Computed properties of In2GaPSb2 (P3m1)

In2GaPSb2 was built from In2GaAsSb2 (P3m1; itself made from InSb by substitution) by replacing As by P.

Method
We optimised the atoms and lattice with plane-wave PBE in our DFT code, keeping the symmetry. For comparison we relaxed it with the machine-learned potential PET-OMat-S, r2SCAN+D4 (our DFT code) and optB86b-vdW (VASP).

Computing times, on virtual CPUs of a shared Intel Xeon (Granite Rapids) server
Method | k-points | One run
PBE (our DFT code) | 9×9×3 | 62 s on 1 CPU
optB86b-vdW (VASP) | 9×9×3 | not given
r2SCAN+D4 (our DFT code) | 9×9×3 | 57 s on 1 CPU
HSE06 (our DFT code) | 5×5×2 | 3.6 min on 1 CPU
PET-OMat-S | n/a | under 1 s on 1 CPU
One run is the wall time to compute the 6-atom cell from scratch, at fixed geometry with those k-points, plus any analysis of its bands, orbitals and charges, which differs between methods.

The formation energy's elemental references include orthorhombic P. The hardness isn't simulated, but is estimated as 0.151 times the shear modulus, by Teter's empirical rule. In tests on known covalent crystals, that was typically within 20% of the measured hardness, and at times 50% off. It leaves out the hardening of real samples by alloying, dopants and other defects.

Properties
Property | PBE | PET-OMat-S | r2SCAN+D4 | optB86b-vdW
Formation energy (eV/atom) | −0.135 | −0.123 | −0.221 | −0.085
Volume per atom (Å³) | 30.89 | 30.94 | 29.51 | 30.17
Bulk modulus (GPa) | 45 | 44 | 54 | n/a
Vickers hardness estimate (GPa) | 3.7 | 3.5 | n/a | n/a
Shear modulus (GPa) | 24 | 23 | n/a | n/a
Debye temperature from elasticity (K) | 229 | 223 | n/a | n/a
Highest TO phonon at Γ (cm⁻¹) | 286 | 288 | 308 | n/a

It has no band gap in PBE.

Stability
At 0 K, PBE finds no imaginary vibration at the zone centre.

Structure
Trigonal, P3m1 (No. 156), with a = 4.432 Å, c = 10.895 Å
Ga 1a (0, 0, 0.0005)
P 1c (2/3, 1/3, 0.4157)
In 1c (2/3, 1/3, 0.6524), 1b (1/3, 2/3, 0.3456)
Sb 1a (0, 0, 0.7546), 1b (1/3, 2/3, 0.0811)

Ga has 4 Sb at 2.68 to 2.71 Å.